Computed properties of Ga5B2As4Sb3 (R3m)

This crystal was derived from Ga5Al2As4Sb3 (R3m; itself made from GaAs by substitution) by replacing Al by B.

The DFT code relaxed the cell in r2SCAN, with the DFT code's soft PAW datasets, plane waves to 500 eV, Gaussian smearing of 0.1 eV. A copy was also relaxed with PBEsol and the machine-learned potential SevenNet-l3i5.

Computing times, on virtual CPUs of a shared AMD EPYC server
Method | k-points | One run
r2SCAN | 9×9×9 | 4.8 min on 2 CPUs
PBEsol | 9×9×9 | 2.9 min on 2 CPUs
HSE06 | 5×5×5 | 87 s on 8 CPUs
SevenNet-l3i5 | n/a | under 1 s on 1 CPU
One run is the wall time to compute the 14-atom cell from scratch, at fixed geometry with those k-points, plus any analysis of its bands, orbitals and charges, which differs between methods.

The density of states is a broadened average over interpolated bands, and can be 20% or more from the value at the Fermi level itself.

Property | Method and value
Formation energy (eV/atom) | r2SCAN gives −0.054, PBEsol gives 0.049, SevenNet-l3i5 gives 0.018
Volume per atom (Å³) | r2SCAN gives 22.49, PBEsol gives 22.23, SevenNet-l3i5 gives 22.89
Bulk modulus (GPa) | SevenNet-l3i5 gives 64
Density of states within 0.4 eV of E_F (states/eV per atom) | r2SCAN gives 0.05, PBEsol gives 0.08

It has no band gap in r2SCAN.

At 0 K, SevenNet-l3i5 finds no imaginary vibration in a supercell of 56 atoms.

The crystal is trigonal (R3m). Its primitive cell in POSCAR format:
Ga5B2As4Sb3
1.0
-1.9902 0 3.447
1.9902 0 3.447
-1.9902 22.9477 -1.149
B Ga As Sb
2 5 4 3
Direct
0.139 0.722 0.583
0.7186 0.5627 0.8441
0.0035 0.9931 0.9896
0.2833 0.4335 0.1502
0.5692 0.8617 0.2925
0.8547 0.2906 0.4359
0.4298 0.1404 0.7106
0.248 0.5041 0.2561
0.5336 0.9328 0.3992
0.1087 0.7825 0.6738
0.3942 0.2116 0.8174
0.9656 0.0688 0.1032
0.8162 0.3676 0.5514
0.6856 0.6287 0.9431